Crystal record: Ba8ZnCd3 (C2/m)

This crystal was derived from Ba2Zn (I4/mmm) by replacing 75% of the Zn by Cd in an ordered pattern.

Method
The geometry is from r2SCAN (500 eV cutoff) under symmetry constraints. Values from the hybrid HISS, PBEsol and the machine-learned potential PET-MAD-S 1.6 follow a separate relaxation.

Computing times, on virtual CPUs of a shared AMD EPYC server
Method | k-points | One run
r2SCAN | 5×4×4 | 1.8 min on 2 CPUs
PBEsol | 5×4×4 | 90 s on 1 CPU
HISS | 5×4×4 | 80 s on 8 CPUs
PET-MAD-S 1.6 | n/a | under 1 s on 1 CPU
One run is the wall time to compute the 12-atom cell from scratch, at fixed geometry with those k-points, plus any analysis of its bands, orbitals and charges, which differs between methods.

HISS tends to make a metal's bands too wide and its moments too large, so a GGA is often nearer to measurement. HISS is a doubly range-separated hybrid on PBE, with exact exchange only at middle range. The density of states is a broadened average over interpolated bands, and can be 20% or more from the value at the Fermi level itself.

Structure
data_Ba8ZnCd3
_symmetry_space_group_name_H-M 'C2/m'
_symmetry_Int_Tables_number 12
_cell_length_a 12.006
_cell_length_b 12.006
_cell_length_c 8.275
_cell_angle_alpha 90
_cell_angle_beta 111.27
_cell_angle_gamma 90
loop_
_atom_site_label
_atom_site_fract_x
_atom_site_fract_y
_atom_site_fract_z
Cd1 0 0 0
Cd2 0.25 0.25 0
Zn1 0 0.5 0
Ba1 0.1888 0 0.7417
Ba2 0.0642 0.2534 0.257
Ba3 0.3172 0 0.2548

Properties
Property | r2SCAN | HISS | PBEsol | PET-MAD-S 1.6
Formation energy (eV/atom) | −0.231 | n/a | −0.196 | −0.223
Volume per atom (Å³) | 46.31 | 47.54 | 42.69 | 45.61
Bulk modulus (GPa) | n/a | n/a | 16 | 14
Density of states within 0.4 eV of E_F (states/eV per atom) | 0.96 | 0.87 | 1.02 | n/a
Shear modulus (GPa) | n/a | n/a | 10 | 9
Debye temperature from elasticity (K) | n/a | n/a | 137 | 132

It has no band gap in r2SCAN, and the states at the Fermi level are mainly Ba d and Ba s. It has none in HISS either.

Stability
At 0 K, r2SCAN finds no imaginary vibration at the zone centre.